Computed properties of RbOs2S6 (Fd-3m)

This crystal was modelled from RbOs2O6 (Fd-3m) by replacing O by S.

The geometry is from PBEsol (VASP, 520 eV cutoff) under symmetry constraints. Values from the machine-learned potential MACE-MPA-0 follow a separate relaxation.

Computing times, on virtual CPUs of a shared server
Method | k-points | One run
PBEsol (VASP) | 5×5×5 | 3.1 min on 2 CPUs
r2SCAN+rVV10 (VASP) | 5×5×5 | 3.3 min on 16 CPUs
MACE-MPA-0 | n/a | 1.3 s on 1 CPU
One run is the wall time to compute the 18-atom cell from scratch, at fixed geometry with those k-points, plus any analysis of its bands, orbitals and charges, which differs between methods.

A machine-learned potential finds that this structure, once disturbed, distorts and gains at least 74 meV per atom. The density of states is a broadened average over interpolated bands, and can be 20% or more from the value at the Fermi level itself. The formation energy's elemental references include the S8 molecule.

The crystal is cubic (Fd-3m). Its primitive cell in fractional coordinates:
a, b, c = 8.424, 8.424, 8.424 Å; α, β, γ = 60°, 60°, 60°
S 0.0437 0.4563 0.0437
S 0.7937 0.2063 0.7937
S 0.0437 0.0437 0.4563
S 0.4563 0.0437 0.0437
S 0.0437 0.4563 0.4563
S 0.4563 0.4563 0.0437
S 0.4563 0.0437 0.4563
S 0.2063 0.7937 0.7937
S 0.7937 0.2063 0.2063
S 0.2063 0.7937 0.2063
S 0.7937 0.7937 0.2063
S 0.2063 0.2063 0.7937
Rb 0.5 0.5 0.5
Rb 0.75 0.75 0.75
Os 0.625 0.125 0.125
Os 0.125 0.125 0.125
Os 0.125 0.625 0.125
Os 0.125 0.125 0.625

At 0 K, MACE-MPA-0 finds it unstable, with imaginary vibration at the zone centre (down to 104i cm⁻¹).

Method | Formation energy (eV/atom) | Volume per atom (Å³) | Bulk modulus (GPa) | Density of states within 0.4 eV of E_F (states/eV per atom)
PBEsol | −0.114 | 23.49 | n/a | 0.90
MACE-MPA-0 | −0.181 | 23.52 | 62 | n/a

It has no band gap in PBEsol, and the states at the Fermi level are mainly Os d and S p.